Relaxed structures: Mg2Cd4Se3Te3

In Mg2Cd4Se3Te3, one Cd atom in 12 (site 2 of 4) was replaced by Ga or Sb. All runs used one cell of 36 atoms, in which the atoms and the lattice relaxed.

Ga substituting for Cd (site 2 of 4) in Mg2Cd4Se3Te3 (P3m1), 1 in 12, spin-polarized, relaxed in PBEsol (GPAW):
{"group": "P31m", "cell": {"a": 7.664, "c": 21.518}, "sites": [["Cd", "1a", 0, 0, 0.1776], ["Cd", "1a", 0, 0, 0.8428], ["Cd", "2b", "1/3", "2/3", 0.1794], ["Cd", "2b", "1/3", "2/3", 0.4869], ["Cd", "2b", "1/3", "2/3", 0.8408], ["Cd", "3c", 0, 0.6656, 0.9987], ["Ga", "1a", 0, 0, 0.4841], ["Mg", "3c", 0, 0.6682, 0.3309], ["Mg", "3c", 0, 0.6687, 0.6625], ["Se", "1a", 0, 0, 0.3004], ["Se", "1a", 0, 0, 0.9645], ["Se", "2b", "1/3", "2/3", 0.3022], ["Se", "2b", "1/3", "2/3", 0.9629], ["Se", "3c", 0, 0.6744, 0.4518], ["Te", "1a", 0, 0, 0.6113], ["Te", "2b", "1/3", "2/3", 0.6168], ["Te", "3c", 0, 0.6655, 0.13], ["Te", "3c", 0, 0.6684, 0.7915]]}

Sb substituting for Cd (site 2 of 4) in Mg2Cd4Se3Te3 (P3m1), 1 in 12, spin-polarized, relaxed in PBEsol (GPAW):
{"group": "P31m", "cell": {"a": 7.697, "c": 21.653}, "sites": [["Cd", "1a", 0, 0, 0.1791], ["Cd", "1a", 0, 0, 0.8435], ["Cd", "2b", "1/3", "2/3", 0.1758], ["Cd", "2b", "1/3", "2/3", 0.4958], ["Cd", "2b", "1/3", "2/3", 0.8427], ["Cd", "3c", 0, 0.6666, 0.9986], ["Mg", "3c", 0, 0.661, 0.328], ["Mg", "3c", 0, 0.6776, 0.6657], ["Sb", "1a", 0, 0, 0.4629], ["Se", "1a", 0, 0, 0.3025], ["Se", "1a", 0, 0, 0.9646], ["Se", "2b", "1/3", "2/3", 0.298], ["Se", "2b", "1/3", "2/3", 0.9641], ["Se", "3c", 0, 0.6379, 0.4484], ["Te", "1a", 0, 0, 0.6113], ["Te", "2b", "1/3", "2/3", 0.623], ["Te", "3c", 0, 0.6675, 0.7942], ["Te", "3c", 0, 0.6684, 0.1293]]}
